Relaxed structures: GeSi3O8

Biaxial strain was applied to GeSi3O8 in the (10-10) plane. Positive strain is tensile. The atoms and the rest of the lattice relaxed, so that the only stress is the imposed one.

GeSi3O8 (P3), unstable to distortion according to a learned potential, relaxed in PBE (GPAW):
{"group": "P3", "cell": {"a": 5.116, "c": 8.844}, "sites": [["Ge", "1b", "1/3", "2/3", 0.0603], ["O", "1b", "1/3", "2/3", 0.2579], ["O", "1c", "2/3", "1/3", 0.7485], ["O", "3d", 0.0002, 0.5866, 0.5036], ["O", "3d", 0.3831, 0.0146, 0.9948], ["Si", "1b", "1/3", "2/3", 0.4414], ["Si", "1c", "2/3", "1/3", 0.5645], ["Si", "1c", "2/3", "1/3", 0.9322]]}

GeSi3O8 (P3), -1% biaxial strain in the (10-10) plane, relaxed in PBE (GPAW):
12
Lattice="2.5331 -0.0052 4.4508 -5.0653 0 -0.0004 0 -8.7556 0.0102" pbc="T T T"
O -2.97 -4.427 0.019
Si -2.513 -3.872 1.488
O -2.521 -2.257 1.464
Ge -2.552 -0.518 1.473
O 0.846 -8.748 1.704
O -1.006 -4.395 1.838
O -3.537 -4.408 2.644
O -1.574 -8.688 2.829
Si -0.021 -8.174 2.977
O 0.017 -6.557 2.967
Si 0.021 -4.937 2.985
O 0.617 -8.716 4.39

GeSi3O8 (P3), +1% biaxial strain in the (10-10) plane, relaxed in PBE (GPAW):
12
Lattice="2.5842 0.0024 4.4137 -5.1677 0 -0.0004 0 -8.9325 -0.0048" pbc="T T T"
O -3.027 -4.505 0.003
Si -2.602 -3.937 1.477
O -2.589 -2.305 1.473
Ge -2.567 -0.55 1.475
O 0.96 -8.864 1.696
O -1.111 -4.506 1.848
O 1.474 -4.483 2.569
O -1.511 -8.904 2.764
Si 0.018 -8.316 2.93
O -0.004 -6.684 2.928
Si -0.017 -5.05 2.936
O 0.644 -8.877 4.346

GeSi3O8 (P3), +2% biaxial strain in the (10-10) plane, relaxed in PBE (GPAW):
12
Lattice="2.6095 0.0044 4.3994 -5.2188 0 -0.0001 0 -9.0209 -0.009" pbc="T T T"
O -3.032 -4.543 -0.004
Si -2.633 -3.97 1.475
O -2.621 -2.33 1.485
Ge -2.589 -0.565 1.479
O 0.999 -8.937 1.701
O -1.149 -4.553 1.861
O 1.462 -4.531 2.529
O -1.499 -8.998 2.733
Si 0.023 -8.389 2.912
O -0.011 -6.749 2.908
Si -0.023 -5.106 2.916
O 0.635 -8.96 4.332

GeSi3O8 (P3), +2% biaxial strain in the (10-10) plane, other dimensions held, relaxed in PBE (GPAW):
12
Lattice="2.6094 0 4.431 -5.2188 0 0 0 -9.0209 0" pbc="T T T"
O -3.001 -4.546 0.002
Si -2.625 -3.972 1.488
O -2.612 -2.331 1.492
Ge -2.596 -0.565 1.486
O 0.988 -8.954 1.737
O -1.149 -4.554 1.901
O 1.462 -4.532 2.533
O -1.511 -8.986 2.748
Si 0.015 -8.393 2.944
O -0.003 -6.752 2.937
Si -0.015 -5.109 2.945
O 0.609 -8.964 4.372
